Relaxed structures: HfV2O7

In HfV2O7, one V atom in 8 was replaced by Ge or Zr. All runs used one cell of 40 atoms, in which the atoms and the lattice relaxed.

HfV2O7 (Pa-3), relaxed in r2SCAN:
{"group": "Pa-3", "cell": {"a": 8.873}, "sites": [["Hf", "4a", 0, 0, 0], ["O", "4b", 0, 0, 0.5], ["O", "24d", 0.0634, 0.7039, 0.4076], ["V", "8c", 0.1147, 0.6147, 0.8853]]}

HfV2O7 (Pa-3), relaxed in r2SCAN+rVV10:
{"group": "Pa-3", "cell": {"a": 8.844}, "sites": [["Hf", "4a", 0, 0, 0], ["O", "4b", 0, 0, 0.5], ["O", "24d", 0.0633, 0.7029, 0.405], ["V", "8c", 0.1151, 0.6151, 0.8849]]}

HfV2O7 (Pa-3), relaxed in HSEsol:
{"group": "Pa-3", "cell": {"a": 8.814}, "sites": [["Hf", "4a", 0, 0, 0], ["O", "4b", 0, 0, 0.5], ["O", "24d", 0.0636, 0.7053, 0.4095], ["V", "8c", 0.1142, 0.6142, 0.8858]]}

Ge substituting for V in HfV2O7 (Pa-3), 1 in 8, spin-polarized, relaxed in r2SCAN:
{"group": "R3", "cell": {"a": 12.573, "c": 15.338}, "sites": [["Ge", "3a", 0, 0, 0.3835], ["Hf", "3a", 0, 0, 0.0023], ["Hf", "9b", 0.0035, 0.5017, 0.9994], ["O", "3a", 0, 0, 0.4985], ["O", "9b", 0.0143, 0.8735, 0.0798], ["O", "9b", 0.0184, 0.6831, 0.3897], ["O", "9b", 0.021, 0.5819, 0.8779], ["O", "9b", 0.0232, 0.3423, 0.2743], ["O", "9b", 0.0648, 0.1498, 0.3479], ["O", "9b", 0.1129, 0.3655, 0.4527], ["O", "9b", 0.1409, 0.0148, 0.9246], ["O", "9b", 0.1449, 0.0843, 0.6497], ["O", "9b", 0.1668, 0.8327, 0.8371], ["V", "3a", 0, 0, 0.6113], ["V", "9b", 0.0134, 0.2556, 0.8725], ["V", "9b", 0.0901, 0.6817, 0.7957]]}

Ge substituting for V in HfV2O7 (Pa-3), 1 in 8, spin-polarized, relaxed in PBEsol:
{"group": "R3", "cell": {"a": 12.577, "c": 15.361}, "sites": [["Ge", "3a", 0, 0, 0.3834], ["Hf", "3a", 0, 0, 0.0021], ["Hf", "9b", 0.0028, 0.5013, 0.9994], ["O", "3a", 0, 0, 0.4988], ["O", "9b", 0.013, 0.8727, 0.0789], ["O", "9b", 0.0197, 0.6838, 0.3911], ["O", "9b", 0.0229, 0.5828, 0.8786], ["O", "9b", 0.0241, 0.3426, 0.2733], ["O", "9b", 0.0653, 0.151, 0.3488], ["O", "9b", 0.1137, 0.3675, 0.452], ["O", "9b", 0.1403, 0.0132, 0.9251], ["O", "9b", 0.1455, 0.0848, 0.6489], ["O", "9b", 0.1674, 0.3347, 0.8373], ["V", "3a", 0, 0, 0.6113], ["V", "9b", 0.0138, 0.2559, 0.8723], ["V", "9b", 0.0905, 0.6821, 0.7958]]}

Ge substituting for V in HfV2O7 (Pa-3), 1 in 8, spin-polarized, relaxed in r2SCAN+rVV10:
{"group": "R3", "cell": {"a": 12.537, "c": 15.274}, "sites": [["Ge", "3a", 0, 0, 0.3828], ["Hf", "3a", 0, 0, 0.0029], ["Hf", "9b", 0.0034, 0.5018, 0.9991], ["O", "3a", 0, 0, 0.4982], ["O", "9b", 0.0161, 0.8749, 0.0809], ["O", "9b", 0.0173, 0.682, 0.388], ["O", "9b", 0.0177, 0.5801, 0.8771], ["O", "9b", 0.0234, 0.3438, 0.2753], ["O", "9b", 0.0643, 0.1497, 0.3465], ["O", "9b", 0.1128, 0.3643, 0.453], ["O", "9b", 0.1415, 0.0169, 0.9246], ["O", "9b", 0.1446, 0.0851, 0.6509], ["O", "9b", 0.1665, 0.8326, 0.8377], ["V", "3a", 0, 0, 0.6116], ["V", "9b", 0.0127, 0.255, 0.8728], ["V", "9b", 0.0896, 0.6813, 0.7956]]}

Ge substituting for V in HfV2O7 (Pa-3), 1 in 8, spin-polarized, relaxed in HSE06:
{"group": "R3", "cell": {"a": 12.594, "c": 15.27}, "sites": [["Ge", "3a", 0, 0, 0.3806], ["Hf", "3a", 0, 0, 0.0028], ["Hf", "9b", 0.009, 0.5042, 0.9995], ["O", "3a", 0, 0, 0.4968], ["O", "9b", 0.0106, 0.8699, 0.0798], ["O", "9b", 0.0224, 0.6816, 0.3913], ["O", "9b", 0.0227, 0.5852, 0.8782], ["O", "9b", 0.0271, 0.3468, 0.2721], ["O", "9b", 0.0609, 0.1494, 0.3483], ["O", "9b", 0.115, 0.3704, 0.4517], ["O", "9b", 0.1412, 0.0121, 0.9258], ["O", "9b", 0.1421, 0.0823, 0.6495], ["O", "9b", 0.1663, 0.3358, 0.8389], ["V", "3a", 0, 0, 0.6079], ["V", "9b", 0.0128, 0.2559, 0.8728], ["V", "9b", 0.0908, 0.6844, 0.7961]]}

Ge substituting for V in HfV2O7 (Pa-3), 1 in 8, spin-polarized, relaxed in HSEsol:
{"group": "R3", "cell": {"a": 12.516, "c": 15.176}, "sites": [["Ge", "3a", 0, 0, 0.3802], ["Hf", "3a", 0, 0, 0.0031], ["Hf", "9b", 0.0083, 0.5039, 0.9993], ["O", "3a", 0, 0, 0.4965], ["O", "9b", 0.0111, 0.8704, 0.0801], ["O", "9b", 0.0214, 0.5846, 0.878], ["O", "9b", 0.0227, 0.6812, 0.3908], ["O", "9b", 0.0278, 0.3481, 0.2722], ["O", "9b", 0.0609, 0.1496, 0.3478], ["O", "9b", 0.1155, 0.3707, 0.4516], ["O", "9b", 0.1413, 0.0128, 0.9261], ["O", "9b", 0.1423, 0.0825, 0.6496], ["O", "9b", 0.1663, 0.336, 0.8394], ["V", "3a", 0, 0, 0.6078], ["V", "9b", 0.0124, 0.2557, 0.873], ["V", "9b", 0.0907, 0.6845, 0.7962]]}

Zr substituting for V in HfV2O7 (Pa-3), 1 in 8, spin-polarized, relaxed in r2SCAN:
{"group": "R3", "cell": {"a": 12.666, "c": 15.39}, "sites": [["Hf", "3a", 0, 0, 0.0029], ["Hf", "9b", 0.1701, 0.829, 0.3294], ["O", "3a", 0, 0, 0.512], ["O", "9b", 0.0007, 0.6496, 0.0567], ["O", "9b", 0.0114, 0.8716, 0.0798], ["O", "9b", 0.0187, 0.5814, 0.8762], ["O", "9b", 0.0308, 0.3541, 0.2684], ["O", "9b", 0.0612, 0.1638, 0.3413], ["O", "9b", 0.1172, 0.3754, 0.4495], ["O", "9b", 0.1402, 0.0113, 0.9262], ["O", "9b", 0.1409, 0.101, 0.6589], ["O", "9b", 0.1673, 0.8318, 0.8392], ["V", "3a", 0, 0, 0.6234], ["V", "9b", 0.0137, 0.2553, 0.8718], ["V", "9b", 0.0897, 0.6824, 0.7952], ["Zr", "3a", 0, 0, 0.3835]]}

Zr substituting for V in HfV2O7 (Pa-3), 1 in 8, spin-polarized, relaxed in PBEsol:
{"group": "R3", "cell": {"a": 12.687, "c": 15.381}, "sites": [["Hf", "3a", 0, 0, 0.0025], ["Hf", "9b", 0.1699, 0.8298, 0.3296], ["O", "3a", 0, 0, 0.5116], ["O", "9b", 0.0096, 0.8704, 0.0787], ["O", "9b", 0.0189, 0.6847, 0.391], ["O", "9b", 0.0209, 0.5825, 0.8768], ["O", "9b", 0.0302, 0.3521, 0.2683], ["O", "9b", 0.0622, 0.1636, 0.3423], ["O", "9b", 0.1172, 0.3757, 0.4495], ["O", "9b", 0.1394, 0.0098, 0.9264], ["O", "9b", 0.1418, 0.0985, 0.6582], ["O", "9b", 0.1675, 0.8319, 0.8388], ["V", "3a", 0, 0, 0.6229], ["V", "9b", 0.0143, 0.2556, 0.8717], ["V", "9b", 0.0902, 0.6832, 0.7951], ["Zr", "3a", 0, 0, 0.3836]]}

Zr substituting for V in HfV2O7 (Pa-3), 1 in 8, spin-polarized, relaxed in r2SCAN+rVV10:
{"group": "R3", "cell": {"a": 12.587, "c": 15.371}, "sites": [["Hf", "3a", 0, 0, 0.0039], ["Hf", "9b", 0.171, 0.8282, 0.3292], ["O", "3a", 0, 0, 0.5117], ["O", "9b", 0.0031, 0.6516, 0.0556], ["O", "9b", 0.0145, 0.8737, 0.0815], ["O", "9b", 0.0147, 0.579, 0.8757], ["O", "9b", 0.0327, 0.3578, 0.2683], ["O", "9b", 0.0601, 0.164, 0.3394], ["O", "9b", 0.1182, 0.3766, 0.449], ["O", "9b", 0.1395, 0.1066, 0.6595], ["O", "9b", 0.141, 0.0135, 0.9267], ["O", "9b", 0.1667, 0.831, 0.8403], ["V", "3a", 0, 0, 0.6234], ["V", "9b", 0.0131, 0.2548, 0.872], ["V", "9b", 0.0885, 0.681, 0.7955], ["Zr", "3a", 0, 0, 0.3829]]}

Zr substituting for V in HfV2O7 (Pa-3), 1 in 8, spin-polarized, relaxed in HSE06:
{"group": "R3", "cell": {"a": 12.659, "c": 15.353}, "sites": [["Hf", "3a", 0, 0, 0.0024], ["Hf", "9b", 0.1719, 0.3438, 0.3297], ["O", "3a", 0, 0, 0.5145], ["O", "9b", 0.0048, 0.65, 0.0579], ["O", "9b", 0.0102, 0.8694, 0.0787], ["O", "9b", 0.0214, 0.5827, 0.8769], ["O", "9b", 0.0269, 0.3469, 0.2687], ["O", "9b", 0.0607, 0.1613, 0.3412], ["O", "9b", 0.1146, 0.3746, 0.4501], ["O", "9b", 0.1398, 0.0092, 0.9251], ["O", "9b", 0.1406, 0.1001, 0.6594], ["O", "9b", 0.1642, 0.8307, 0.8367], ["V", "3a", 0, 0, 0.6253], ["V", "9b", 0.0161, 0.2564, 0.8711], ["V", "9b", 0.0882, 0.681, 0.7947], ["Zr", "3a", 0, 0, 0.3872]]}

Zr substituting for V in HfV2O7 (Pa-3), 1 in 8, spin-polarized, relaxed in HSEsol:
{"group": "R3", "cell": {"a": 12.577, "c": 15.263}, "sites": [["Hf", "3a", 0, 0, 0.0024], ["Hf", "9b", 0.172, 0.8278, 0.3296], ["O", "3a", 0, 0, 0.5153], ["O", "9b", 0.0055, 0.6505, 0.0573], ["O", "9b", 0.0109, 0.87, 0.0788], ["O", "9b", 0.0202, 0.5817, 0.8766], ["O", "9b", 0.0273, 0.3473, 0.2686], ["O", "9b", 0.0613, 0.1614, 0.3409], ["O", "9b", 0.1146, 0.3746, 0.4498], ["O", "9b", 0.1399, 0.0097, 0.9252], ["O", "9b", 0.1403, 0.1019, 0.6606], ["O", "9b", 0.1637, 0.8303, 0.8368], ["V", "3a", 0, 0, 0.6263], ["V", "9b", 0.0162, 0.2564, 0.871], ["V", "9b", 0.0878, 0.6805, 0.7945], ["Zr", "3a", 0, 0, 0.3877]]}
